Sc6SbAs3Se2 (C2)

Sc6SbAs3Se2 was built from Y3Sb2Se (Immm) by replacing 75% of the Sb by As in an ordered pattern, then replacing Y by Sc.

Method
r2SCAN: meta-GGA DFT (our DFT code), gave the structure
HSE06: hybrid DFT (our DFT code), relaxed for itself
PBEsol: plane-wave DFT (our DFT code), relaxed for itself

Computing times, on virtual CPUs of a shared AMD EPYC server
Method | k-points | One run
r2SCAN (our DFT code) | 5×5×4 | 1.8 min on 1 CPU
PBEsol (our DFT code) | 5×5×4 | 71 s on 1 CPU
r2SCAN+SOC (our DFT code) | 5×5×4 | 2.1 min on 2 CPUs
HSE06 (our DFT code) | 5×5×4 | 80 s on 6 CPUs
One run is the wall time to compute the 12-atom cell from scratch, at fixed geometry with those k-points, plus any analysis of its bands, orbitals and charges, which differs between methods.

HSE06 tends to make a metal's bands too wide and its moments too large, so a GGA is often nearer to measurement. The density of states is a broadened average over interpolated bands, and can be 20% or more from the value at the Fermi level itself.

Structure
data_Sc6SbAs3Se2
_symmetry_space_group_name_H-M 'C2'
_symmetry_Int_Tables_number 5
_cell_length_a 6.784
_cell_length_b 11.775
_cell_length_c 6.777
_cell_angle_alpha 90
_cell_angle_beta 109.39
_cell_angle_gamma 90
loop_
_atom_site_label
_atom_site_fract_x
_atom_site_fract_y
_atom_site_fract_z
Se1 0 0.2467 0.5
Se2 0 0.7504 0
Sc1 0.2599 0.2566 0.2581
Sc2 0.2384 0.5753 0.2546
Sc3 0.2396 0.4175 0.7413
As1 0 0.9189 0.5
As2 0 0.4142 0
As3 0 0.5853 0.5
Sb1 0 0.0855 0

Properties
Property | r2SCAN | HSE06 | PBEsol
Formation energy (eV/atom) | −1.642 | −1.617 | −1.466
Volume per atom (Å³) | 21.28 | 21.10 | 20.52
Bulk modulus (GPa) | n/a | n/a | 87
Density of states within 0.4 eV of E_F (states/eV per atom) | 0.36 | 0.29 | 0.35
Shear modulus (GPa) | n/a | n/a | 56
Debye temperature from elasticity (K) | n/a | n/a | 395

It has no band gap in r2SCAN, and the states at the Fermi level are mainly Sc d. It has none in HSE06 either. VdW-DF2 in the program VASP disagrees on the volume per atom, giving 23.03 Å³. LDA in the program GPAW has no result, as it didn't converge within the allowed steps.

Stability
At 0 K, r2SCAN finds no imaginary vibration at the zone centre.